Crystal record: VHfSe2S2 (P3m1)

VHfSe2S2 was derived from VSnS4 (P-3m1; itself made from SnS2 by substitution) by making a 2 + 2 superlattice of S and Se (0001) planes, then replacing Sn by Hf.

The geometry is from rev-vdW-DF2 (VASP, 500 eV cutoff) under symmetry constraints.

Computing times, on virtual CPUs of a shared server
Method | k-points | One run
rev-vdW-DF2 (VASP) | 11×11×3 | 4.3 min on 4 CPUs
One run is the wall time to compute the 6-atom cell from scratch, at fixed geometry with those k-points, plus any analysis of its bands, orbitals and charges, which differs between methods.

A machine-learned potential finds that this structure, once disturbed, distorts and gains at least 9 meV per atom. The density of states is a broadened average over interpolated bands, and can be 20% or more from the value at the Fermi level itself. The formation energy's elemental references include the S8 molecule. The spins were started parallel, and another order may lie lower.

{"space_group": "P3m1 (No. 156)", "abc_angstrom": [3.518, 3.518, 11.786], "angles": [90, 90, 120], "sites": [["Se", "1c", 0.6667, 0.3333, 0.1313], ["Se", "1b", 0.3333, 0.6667, 0.3831], ["S", "1c", 0.6667, 0.3333, 0.6213], ["S", "1b", 0.3333, 0.6667, 0.8622], ["V", "1a", 0, 0, 0.5149], ["Hf", "1a", 0, 0, 0.9872]]}

Property | rev-vdW-DF2
Formation energy (eV/atom) | −1.144
Spin moment per atom (μB) | 0.17
Volume per atom (Å³) | 21.05
Density of states at E_F (states/eV per atom) | 0.33

It has no band gap in rev-vdW-DF2, and the states at the Fermi level are mainly V d.